Relaxed structures: SrMnSi

In SrMnSi, a fraction x of the Mn atoms was replaced by Re. Every composition used one cell of 12 atoms with 4 of these sites, and the atoms and the lattice relaxed.

SrMnSi (P4/nmm), spin-polarized, relaxed in r2SCAN (our DFT code):
{"group": "P4/nmm", "origin": 2, "cell": {"a": 3.972, "c": 9.384}, "sites": [["Mn", "2a", 0.25, 0.75, 0], ["Si", "2c", 0.25, 0.25, 0.1431], ["Sr", "2c", 0.25, 0.25, 0.6937]]}

SrMnSi (P4/nmm), spin-polarized, relaxed in PBEsol (our DFT code):
{"group": "P4/nmm", "origin": 2, "cell": {"a": 3.932, "c": 8.951}, "sites": [["Mn", "2a", 0.25, 0.75, 0], ["Si", "2c", 0.25, 0.25, 0.1425], ["Sr", "2c", 0.25, 0.25, 0.6917]]}

SrMnSi (P4/nmm), spin-polarized, relaxed in N12 (VASP):
{"group": "P4/nmm", "origin": 2, "cell": {"a": 3.921, "c": 8.844}, "sites": [["Mn", "2a", 0.25, 0.75, 0], ["Si", "2c", 0.25, 0.25, 0.1427], ["Sr", "2c", 0.25, 0.25, 0.6936]]}

SrMnSi (P4/nmm), spin-polarized, relaxed in r2SCAN+rVV10 (our DFT code):
{"group": "P4/nmm", "origin": 2, "cell": {"a": 3.96, "c": 9.286}, "sites": [["Mn", "2a", 0.25, 0.75, 0], ["Si", "2c", 0.25, 0.25, 0.1447], ["Sr", "2c", 0.25, 0.25, 0.6914]]}

Sr4Mn3ReSi4 (I-42m), spin-polarized, relaxed in PBEsol (our DFT code) (doubtful: two programs disagree under PBEsol):
{"group": "I-42m", "cell": {"a": 5.605, "c": 17.714}, "sites": [["Mn", "2b", 0, 0, 0.5], ["Mn", "4c", 0, 0.5, 0], ["Re", "2a", 0, 0, 0], ["Si", "8i", 0.2473, 0.2473, 0.5754], ["Sr", "8i", 0.249, 0.249, 0.8439]]}

Sr4Mn3ReSi4 (I-42m), spin-polarized, relaxed in N12 (VASP):
{"group": "I-42m", "cell": {"a": 5.564, "c": 17.63}, "sites": [["Mn", "2b", 0, 0, 0.5], ["Mn", "4c", 0, 0.5, 0], ["Re", "2a", 0, 0, 0], ["Si", "8i", 0.2472, 0.2472, 0.5753], ["Sr", "8i", 0.2496, 0.2496, 0.8445]]}

Sr4Mn3ReSi4 (I-42m), spin-polarized, relaxed in r2SCAN+rVV10 (our DFT code):
{"group": "I-42m", "cell": {"a": 5.819, "c": 17.626}, "sites": [["Mn", "2b", 0, 0, 0.5], ["Mn", "4c", 0, 0.5, 0], ["Re", "2a", 0, 0, 0], ["Si", "8i", 0.2417, 0.2417, 0.0779], ["Sr", "8i", 0.246, 0.246, 0.3445]]}

Sr2MnReSi2 (P-4m2), spin-polarized, relaxed in r2SCAN (our DFT code):
{"group": "P-4m2", "cell": {"a": 4.065, "c": 9.145}, "sites": [["Mn", "1b", 0.5, 0.5, 0], ["Re", "1a", 0, 0, 0], ["Si", "2g", 0, 0.5, 0.8528], ["Sr", "2g", 0, 0.5, 0.3064]]}

Sr2MnReSi2 (P-4m2), spin-polarized, relaxed in PBEsol (our DFT code):
{"group": "P-4m2", "cell": {"a": 4.0, "c": 8.754}, "sites": [["Mn", "1b", 0.5, 0.5, 0], ["Re", "1a", 0, 0, 0], ["Si", "2g", 0, 0.5, 0.8441], ["Sr", "2g", 0, 0.5, 0.3145]]}

Sr2MnReSi2 (P-4m2), spin-polarized, relaxed in N12 (VASP):
{"group": "P-4m2", "cell": {"a": 3.983, "c": 8.649}, "sites": [["Mn", "1b", 0.5, 0.5, 0], ["Re", "1a", 0, 0, 0], ["Si", "2g", 0, 0.5, 0.8445], ["Sr", "2g", 0, 0.5, 0.3147]]}

Sr2MnReSi2 (P-4m2), spin-polarized, relaxed in r2SCAN+rVV10 (our DFT code):
{"group": "P-4m2", "cell": {"a": 4.046, "c": 9.009}, "sites": [["Mn", "1b", 0.5, 0.5, 0], ["Re", "1a", 0, 0, 0], ["Si", "2g", 0, 0.5, 0.849], ["Sr", "2g", 0, 0.5, 0.3106]]}

Sr2MnReSi2 (P-4m2), spin-polarized, relaxed in HSE06 (our DFT code):
{"group": "P-4m2", "cell": {"a": 4.051, "c": 9.117}, "sites": [["Mn", "1b", 0.5, 0.5, 0], ["Re", "1a", 0, 0, 0], ["Si", "2g", 0, 0.5, 0.8464], ["Sr", "2g", 0, 0.5, 0.3113]]}

Sr2MnReSi2 (P-4m2), spin-polarized, relaxed in HISS (our DFT code) (doubtful):
{"group": "P-4m2", "cell": {"a": 4.066, "c": 9.118}, "sites": [["Mn", "1b", 0.5, 0.5, 0], ["Re", "1a", 0, 0, 0], ["Si", "2g", 0, 0.5, 0.8479], ["Sr", "2g", 0, 0.5, 0.3107]]}

Sr4MnRe3Si4 (I-42m), spin-polarized, not the ground state, relaxed in PBEsol (our DFT code):
{"group": "I-42m", "cell": {"a": 5.619, "c": 17.574}, "sites": [["Mn", "2b", 0, 0, 0.5], ["Re", "2a", 0, 0, 0], ["Re", "4c", 0, 0.5, 0], ["Si", "8i", 0.2497, 0.2497, 0.4175], ["Sr", "8i", 0.2499, 0.2499, 0.6602]]}

Sr4MnRe3Si4 (I-42m), spin-polarized, not the ground state, relaxed in N12 (VASP):
{"group": "I-42m", "cell": {"a": 5.592, "c": 17.328}, "sites": [["Mn", "2b", 0, 0, 0.5], ["Re", "2a", 0, 0, 0], ["Re", "4c", 0, 0.5, 0], ["Si", "8i", 0.2495, 0.2495, 0.4173], ["Sr", "8i", 0.2497, 0.2497, 0.6609]]}

Sr4MnRe3Si4 (I-42m), spin-polarized, not the ground state, relaxed in r2SCAN+rVV10 (our DFT code):
{"group": "I-42m", "cell": {"a": 5.663, "c": 18.056}, "sites": [["Mn", "2b", 0, 0, 0.5], ["Re", "2a", 0, 0, 0], ["Re", "4c", 0, 0.5, 0], ["Si", "8i", 0.2454, 0.2454, 0.9197], ["Sr", "8i", 0.249, 0.249, 0.6587]]}

Sr4MnRe3Si4 (I-42m), spin-polarized, not the ground state, relaxed in HSE06 (our DFT code):
{"group": "I-42m", "cell": {"a": 5.679, "c": 18.183}, "sites": [["Mn", "2b", 0, 0, 0.5], ["Re", "2a", 0, 0, 0], ["Re", "4c", 0, 0.5, 0], ["Si", "8i", 0.2414, 0.2414, 0.9201], ["Sr", "8i", 0.2487, 0.2487, 0.6579]]}

Sr4MnRe3Si4 (I-42m), spin-polarized, not the ground state, relaxed in HISS (our DFT code):
{"group": "I-42m", "cell": {"a": 5.668, "c": 18.209}, "sites": [["Mn", "2b", 0, 0, 0.5], ["Re", "2a", 0, 0, 0], ["Re", "4c", 0, 0.5, 0], ["Si", "8i", 0.2405, 0.2405, 0.92], ["Sr", "8i", 0.2482, 0.2482, 0.6574]]}

SrReSi (P4/nmm), relaxed in r2SCAN (our DFT code):
{"group": "P4/nmm", "origin": 2, "cell": {"a": 4.017, "c": 9.086}, "sites": [["Re", "2a", 0.25, 0.75, 0], ["Si", "2c", 0.25, 0.25, 0.1576], ["Sr", "2c", 0.25, 0.25, 0.6855]]}

SrReSi (P4/nmm), relaxed in PBEsol (our DFT code):
{"group": "P4/nmm", "origin": 2, "cell": {"a": 3.989, "c": 8.698}, "sites": [["Re", "2a", 0.25, 0.75, 0], ["Si", "2c", 0.25, 0.25, 0.1674], ["Sr", "2c", 0.25, 0.25, 0.6768]]}

SrReSi (P4/nmm), relaxed in N12 (VASP):
{"group": "P4/nmm", "origin": 2, "cell": {"a": 3.971, "c": 8.583}, "sites": [["Re", "2a", 0.25, 0.75, 0], ["Si", "2c", 0.25, 0.25, 0.168], ["Sr", "2c", 0.25, 0.25, 0.675]]}

SrReSi (P4/nmm), relaxed in r2SCAN+rVV10 (our DFT code):
{"group": "P4/nmm", "origin": 2, "cell": {"a": 4.007, "c": 8.89}, "sites": [["Re", "2a", 0.25, 0.75, 0], ["Si", "2c", 0.25, 0.25, 0.162], ["Sr", "2c", 0.25, 0.25, 0.6806]]}

SrReSi (P4/nmm), relaxed in HSE06 (our DFT code):
{"group": "P4/nmm", "origin": 2, "cell": {"a": 4.006, "c": 8.925}, "sites": [["Re", "2a", 0.25, 0.75, 0], ["Si", "2c", 0.25, 0.25, 0.1603], ["Sr", "2c", 0.25, 0.25, 0.6824]]}

SrReSi (P4/nmm), relaxed in HISS (our DFT code):
{"group": "P4/nmm", "origin": 2, "cell": {"a": 3.977, "c": 9.033}, "sites": [["Re", "2a", 0.25, 0.75, 0], ["Si", "2c", 0.25, 0.25, 0.1597], ["Sr", "2c", 0.25, 0.25, 0.6837]]}
